HfNbVIrO8 (Pmmm)

HfNbVIrO8 was built from HfNb2TiO8 (Pmmm; itself made from NbO2 by substitution) by replacing 50% of the Nb by V in an ordered pattern, then replacing Ti by Ir.

How was it computed?
The DFT code relaxed the cell in PBEsol, with the DFT code's soft PAW datasets, plane waves to 420 eV, Gaussian smearing of 0.1 eV. That geometry also served for r2SCAN. A copy was also relaxed with the machine-learned potential PET-OMat-S.

Computing times, on virtual CPUs of a shared Intel Xeon (Granite Rapids) server
Method | k-points | One run
PBEsol | 10×5×5 | 2.6 min on 2 CPUs
r2SCAN | 10×5×5 | 3.6 min on 2 CPUs
PET-OMat-S | n/a | under 1 s on 1 CPU
One run is the wall time to compute the 12-atom cell from scratch, at fixed geometry with those k-points, plus any analysis of its bands, orbitals and charges, which differs between methods.

PBEsol often misses the gap of magnetic compounds like this one. Bulk HfNbVIrO8 was computed with parallel spins. At its relaxed geometry under PBEsol, the lower of two antiparallel starts ends within 15 meV per magnetic atom, so the true order is left open.

Where are the atoms?
Orthorhombic, Pmmm (No. 47), with a = 3.123 Å, b = 6.535 Å, c = 6.549 Å
O 2q (0, 0, 0.307), 2p (1/2, 0.291, 1/2), 2r (0, 1/2, 0.187), 2o (1/2, 0.196, 0)
Ir 1f (1/2, 1/2, 0)
V 1d (1/2, 0, 1/2)
Nb 1a (0, 0, 0)
Hf 1g (0, 1/2, 1/2)

What does the calculation predict?
Formation energy (eV/atom): PBEsol gives −2.307
Spin moment per atom (μB): PBEsol gives 0.10, r2SCAN gives 0.08
Volume per atom (Å³): PBEsol gives 11.14, PET-OMat-S gives 11.77
Bulk modulus (GPa): PET-OMat-S gives 213

It has no band gap in PBEsol, and the states at the Fermi level are mainly V d and Ir d. The hybrid HSE06 in a DFT program has no result, as its electronic state failed the program's own checks.

What is known of its stability?
At 0 K, PET-OMat-S finds it unstable, with imaginary vibration at the zone centre (down to 103i cm⁻¹).